Relaxed structures: Ga4Te3S

In Ga4Te3S, one Ga atom in 16 (site 4 of 4) was replaced by Si, Fe or Zn. All runs used one cell of 32 atoms, in which the atoms and the lattice relaxed.

Ga4Te3S (P1), relaxed in r2SCAN+D3(BJ):
32
Lattice="-8.412 5.9444 0.0326 -7.615 -1.98 -6.755 -0.7948 -7.9245 6.7879" pbc="T T T"
Te -10.382 -1.981 -4.776
Te -10.382 1.982 -4.776
S -5.672 -1.979 -4.23
S -14.083 0.003 -4.197
Ga -9.157 -3.961 -3.553
Ga -9.158 0.001 -3.553
Ga -6.736 -3.96 -3.316
Ga -6.736 0.002 -3.316
Te -10.664 -3.962 -1.4
Te -10.664 0 -1.4
Te -10.665 3.962 -1.4
Te -5.78 -3.961 -0.794
Te -14.192 -1.979 -0.762
Te -5.781 0.001 -0.795
Ga -9.565 -5.943 -0.068
Ga -9.566 -1.98 -0.068
Ga -1.155 0 -0.101
Ga -9.566 1.982 -0.068
Ga -7.173 -5.942 0.304
Ga -15.585 -3.96 0.337
Ga -7.174 -1.98 0.304
Ga -7.174 1.982 0.304
Te -2.766 -3.963 1.979
Te -11.178 -1.981 2.012
S -6.467 -5.942 2.558
S -6.468 -1.979 2.558
Ga -9.953 -3.961 3.235
Ga -9.954 0.001 3.235
Ga -7.532 -3.96 3.472
Ga -7.532 0.002 3.472
Te -3.048 -5.944 5.355
Te -6.576 -3.961 5.993

Ga4Te3S (P1), relaxed in rVV10:
32
Lattice="-8.3304 6.0932 0.0535 -7.5216 -2.025 -6.8919 -0.802 -8.1211 6.9496" pbc="T T T"
Te -10.345 -2.026 -4.858
Te -10.347 2.034 -4.859
S -5.535 -2.023 -4.316
S -13.864 0.01 -4.261
Ga -9.091 -4.054 -3.618
Ga -9.093 0.005 -3.619
Ga -6.615 -4.053 -3.377
Ga -6.617 0.007 -3.378
Te -10.617 -4.06 -1.409
Te -10.619 0 -1.41
Te -10.621 4.06 -1.411
Te -5.655 -4.057 -0.791
Te -5.657 0.003 -0.792
Te -13.984 -2.023 -0.737
Ga -1.18 -0.001 -0.099
Ga -9.506 -6.088 -0.042
Ga -9.507 -2.028 -0.043
Ga -9.509 2.032 -0.044
Ga -7.064 -6.086 0.338
Ga -7.066 -2.027 0.337
Ga -7.067 2.033 0.336
Ga -15.393 -4.053 0.392
Te -2.822 -4.061 2.035
Te -11.151 -2.028 2.089
S -6.339 -6.084 2.633
S -6.34 -2.024 2.632
Ga -9.897 -4.056 3.33
Ga -9.898 0.004 3.329
Ga -7.421 -4.055 3.57
Ga -7.423 0.005 3.569
Te -3.094 -6.094 5.484
Te -6.461 -4.058 6.156

Si substituting for Ga (site 4 of 4) in Ga4Te3S (P1), 1 in 16, relaxed in r2SCAN+D3(BJ):
32
Lattice="-8.411 5.9733 0.0006 -7.6126 -1.9528 -6.7556 -0.7511 -7.9402 6.7784" pbc="T T T"
Te -10.306 -1.967 -4.8
Te -10.435 2.03 -4.756
S -5.721 -1.95 -4.251
S -14.038 0.033 -4.23
Ga -9.132 0.085 -3.552
Ga -9.118 -4.004 -3.544
Ga -6.693 -3.972 -3.331
Ga -6.707 0.063 -3.339
Te -10.691 -3.949 -1.433
Te -10.697 0.025 -1.436
Te -10.636 4.028 -1.38
Te -5.728 -3.934 -0.824
Te -14.187 -1.939 -0.811
Te -5.748 0.02 -0.83
Ga -9.558 -1.959 -0.102
Si -1.185 0.009 -0.101
Ga -9.531 -5.874 -0.039
Ga -9.558 1.97 -0.049
Ga -7.122 -5.901 0.297
Ga -15.539 -3.927 0.283
Ga -7.15 -1.961 0.261
Ga -7.151 1.979 0.283
Te -2.804 -4.002 2.008
Te -11.184 -1.972 1.983
S -6.397 -5.904 2.541
S -6.427 -1.951 2.514
Ga -9.893 -3.923 3.183
Ga -9.913 -0.003 3.176
Ga -7.465 -3.934 3.414
Ga -7.487 0.014 3.409
Te -2.994 -5.987 5.39
Te -6.553 -3.955 5.949

Si substituting for Ga (site 4 of 4) in Ga4Te3S (P1), 1 in 16, relaxed in rVV10:
32
Lattice="-8.3761 6.11 0.0404 -7.5429 -1.9889 -6.8673 -0.7807 -8.1228 6.9419" pbc="T T T"
Te -10.296 -2.008 -4.877
Te -10.435 2.081 -4.82
S -5.614 -1.987 -4.314
S -13.89 0.042 -4.244
Ga -9.085 -4.089 -3.585
Ga -9.101 0.091 -3.597
Ga -6.607 -4.054 -3.362
Ga -6.624 0.07 -3.372
Te -10.695 -4.036 -1.43
Te -10.705 0.024 -1.438
Te -10.632 4.128 -1.375
Te -5.635 -4.013 -0.791
Te -5.663 0.024 -0.799
Te -14.06 -1.976 -0.733
Ga -9.556 -2.001 -0.055
Si -1.215 0.006 -0.101
Ga -9.519 -5.998 0.016
Ga -9.555 2.012 -0.003
Ga -7.096 -2.001 0.316
Ga -7.096 2.026 0.335
Ga -7.056 -6.025 0.357
Ga -15.45 -4.003 0.38
Te -2.871 -4.098 2.062
Te -11.218 -2.018 2.077
S -6.316 -6.033 2.649
S -6.347 -1.991 2.615
Ga -9.889 -4.007 3.299
Ga -9.911 -0.005 3.288
Ga -7.409 -4.018 3.543
Ga -7.432 0.016 3.533
Te -3.05 -6.136 5.521
Te -6.499 -4.041 6.146

Fe substituting for Ga (site 4 of 4) in Ga4Te3S (P1), 1 in 16, spin-polarized, relaxed in r2SCAN+D3(BJ):
32
Lattice="-8.407 5.9407 0.0274 -7.6115 -1.9733 -6.7524 -0.7851 -7.9133 6.7802" pbc="T T T"
Te -10.41 -1.976 -4.761
Te -10.372 1.984 -4.781
S -5.642 -1.971 -4.224
S -14.07 0.018 -4.204
Ga -9.134 -3.951 -3.563
Ga -9.14 0.004 -3.565
Ga -6.71 -3.931 -3.316
Ga -6.718 -0.013 -3.319
Te -10.651 -3.956 -1.409
Te -10.653 0.006 -1.409
Te -10.664 3.956 -1.405
Te -5.76 -3.948 -0.796
Te -14.167 -1.982 -0.767
Te -5.773 0.006 -0.799
Ga -9.536 -5.929 -0.073
Ga -9.551 -1.975 -0.08
Fe -1.3 -0.001 -0.105
Ga -9.544 1.983 -0.072
Ga -7.14 -5.94 0.291
Ga -15.655 -3.945 0.329
Ga -7.161 -1.974 0.3
Ga -7.15 1.997 0.291
Te -2.754 -3.961 1.976
Te -11.164 -1.974 2.001
S -6.454 -5.934 2.55
S -6.455 -1.972 2.55
Ga -9.929 -3.946 3.226
Ga -9.929 -0.002 3.227
Ga -7.505 -3.955 3.478
Ga -7.506 0.011 3.478
Te -3.044 -5.93 5.347
Te -6.555 -3.935 5.986

Fe substituting for Ga (site 4 of 4) in Ga4Te3S (P1), 1 in 16, spin-polarized, relaxed in rVV10:
32
Lattice="-8.2832 6.086 0.0493 -7.4937 -2.0377 -6.8967 -0.7931 -8.1102 6.9299" pbc="T T T"
Te -10.301 -2.032 -4.869
Te -10.306 2.032 -4.873
S -5.513 -2.033 -4.336
S -13.778 -0.009 -4.275
Ga -9.044 -4.066 -3.639
Ga -9.055 0.002 -3.633
Ga -6.568 -4.044 -3.388
Ga -6.58 -0.02 -3.385
Te -10.577 -4.055 -1.427
Te -10.576 -0.002 -1.415
Te -10.512 4.064 -1.389
Te -5.594 -4.05 -0.812
Te -13.914 -2.062 -0.754
Te -5.611 -0.011 -0.809
Ga -9.44 -6.069 -0.061
Ga -9.461 -2.032 -0.06
Fe -1.364 -0.006 -0.115
Ga -9.444 2.013 -0.042
Ga -6.991 -6.089 0.309
Ga -15.476 -4.074 0.338
Ga -7.02 -2.034 0.322
Ga -6.996 2.028 0.32
Te -2.816 -4.059 2.032
Te -11.107 -2.028 2.074
S -6.284 -6.089 2.61
S -6.288 -2.028 2.612
Ga -9.838 -4.053 3.302
Ga -9.839 -0.007 3.313
Ga -7.358 -4.066 3.559
Ga -7.359 0.006 3.569
Te -3.038 -6.085 5.503
Te -6.411 -4.039 6.132

Zn substituting for Ga (site 4 of 4) in Ga4Te3S (P1), 1 in 16, relaxed in r2SCAN+D3(BJ):
32
Lattice="-8.2306 5.9531 0.04 -7.4626 -2.0048 -6.7782 -0.7927 -7.9497 6.8056" pbc="T T T"
Te -10.221 -1.997 -4.776
Te -10.173 1.97 -4.798
S -5.52 -2.006 -4.248
S -13.771 -0.023 -4.212
Ga -9.014 -3.962 -3.569
Ga -9.009 -0.037 -3.561
Ga -6.585 -3.975 -3.331
Ga -6.58 -0.036 -3.326
Te -10.47 -3.986 -1.381
Te -10.463 -0.009 -1.375
Te -10.47 3.958 -1.395
Te -5.624 -3.992 -0.805
Te -13.861 -2.03 -0.769
Te -5.618 -0.017 -0.801
Ga -9.393 -5.996 -0.093
Ga -9.382 -1.999 -0.066
Zn -1.221 0.001 -0.111
Ga -9.38 2 -0.082
Ga -6.994 -5.991 0.288
Ga -15.329 -4.006 0.328
Ga -6.989 -2.005 0.309
Ga -6.981 1.982 0.301
Te -2.728 -3.96 1.977
Te -10.973 -1.994 2.025
S -6.326 -5.988 2.555
S -6.31 -2.005 2.568
Ga -9.796 -3.991 3.269
Ga -9.79 0.002 3.269
Ga -7.363 -3.997 3.491
Ga -7.358 -0.008 3.495
Te -3.029 -5.947 5.374
Te -6.404 -3.98 6.006

Zn substituting for Ga (site 4 of 4) in Ga4Te3S (P1), 1 in 16, relaxed in rVV10:
32
Lattice="-8.2218 6.0884 0.0541 -7.4407 -2.0466 -6.9132 -0.8024 -8.1299 6.9587" pbc="T T T"
Te -10.272 -2.04 -4.86
Te -10.218 2.017 -4.889
S -5.446 -2.048 -4.329
S -13.69 -0.015 -4.28
Ga -9.024 -4.046 -3.639
Ga -9.021 -0.034 -3.633
Ga -6.54 -4.056 -3.395
Ga -6.536 -0.04 -3.391
Te -10.494 -4.076 -1.393
Te -10.49 -0.007 -1.389
Te -10.504 4.048 -1.412
Te -5.565 -4.082 -0.808
Te -13.786 -2.078 -0.759
Te -5.561 -0.015 -0.806
Ga -9.398 -6.132 -0.071
Zn -1.266 0.003 -0.106
Ga -9.389 2.05 -0.064
Ga -9.391 -2.041 -0.045
Ga -6.949 -6.131 0.315
Ga -6.949 -2.05 0.338
Ga -6.94 2.034 0.324
Ga -15.31 -4.093 0.367
Te -2.79 -4.051 2.024
Te -11.027 -2.038 2.087
S -6.263 -6.125 2.626
S -6.249 -2.05 2.638
Ga -9.817 -4.079 3.352
Ga -9.811 0.004 3.352
Ga -7.329 -4.089 3.582
Ga -7.323 -0.005 3.587
Te -3.081 -6.081 5.495
Te -6.352 -4.064 6.152
